Tetragonal NiPtS2 from first principles

This crystal was built from PtS (P42/mmc) by replacing 50% of the Pt by Ni in an ordered pattern.

r2SCAN: meta-GGA DFT (VASP), gave the structure
PBEsol: plane-wave DFT (VASP), relaxed for itself
RPA@r2SCAN: random-phase approximation (VASP), at the r2SCAN geometry

Computing times, on virtual CPUs of a shared Intel Xeon server
Method | k-points | One run
r2SCAN (VASP) | 9×9×9 | not given
r2SCAN (GPAW) | 9×9×9 | 6.6 min on 8 CPUs
PBEsol (VASP) | 9×9×9 | not given
r2SCAN+rVV10 (VASP) | 9×9×9 | not given
TASK (VASP) | 9×9×9 | not given
RPA@r2SCAN (VASP) | n/a | not given
PBEsol+DMFT (w2dynamics) | 8×8×8 | not given
One run is the wall time to compute the 8-atom cell from scratch, at fixed geometry with those k-points, plus any analysis of its bands, orbitals and charges, which differs between methods. The RPA's time for a cell covers about twenty starts of its program, on the primitive cell and several k-meshes, which count as one run. DMFT's k-points and times are for primitive cells, which can have fewer atoms, and one run covers its bands and all the iterations of its loop.

The properties listed below are for a state with no moment on Ni. The formation energy's elemental references include the S8 molecule. The RPA's numerical error is about 5 meV per atom in a crystal with a clear gap and 15 in one without, or at times three times that, so it doesn't resolve smaller differences. Its formation energies count from magnetic elements whose own energies can be 0.1 to 0.2 eV per atom off. The density of states is a broadened average over interpolated bands, and can be 20% or more from the value at the Fermi level itself.

Property | Method and value
Formation energy (eV/atom) | r2SCAN gives −0.487, PBEsol gives −0.404, RPA@r2SCAN gives −0.464
Volume per atom (Å³) | r2SCAN gives 17.19, PBEsol gives 16.82
Density of states within 0.4 eV of E_F (states/eV per atom) | r2SCAN gives 0.36, PBEsol gives 0.45

It has no band gap in r2SCAN, and the states at the Fermi level are mainly Ni d. Dynamical mean-field theory (PBEsol+DMFT in w2dynamics; U = 8.5 eV and J = 0.93 eV on Ni d; a static U of 3 eV on S p) describes the paramagnet at 600 K. Such results depend on U and J, and some true Mott insulators stay metals. The paramagnet is a Fermi liquid. It has a mass enhancement of 1.6 and no large unscreened d moment.

At 0 K, the machine-learned potential PET-OMat-S finds no imaginary vibration in a supercell of 64 atoms. Its r2SCAN energy of mixing from PtS and NiS in the P42/mmc structure is +13 meV/atom. In RPA@r2SCAN (VASP), at the r2SCAN geometry, this crystal's energy of mixing from PtS and NiS in the P42/mmc structure is 3.7 meV/atom.

The crystal is tetragonal (I4122). Its primitive cell in POSCAR format:
NiPtS2
1.0
-3.3909 3.3909 0
-3.3909 -3.3909 0
3.3909 0 5.98
S Ni Pt
4 2 2
Direct
0.1422 0.125 0.25
0.6078 0.625 0.25
0.375 0.3922 0.75
0.875 0.8578 0.75
0.25 0.75 0
0.5 0.5 0.5
0.75 0.25 0
0 0 0.5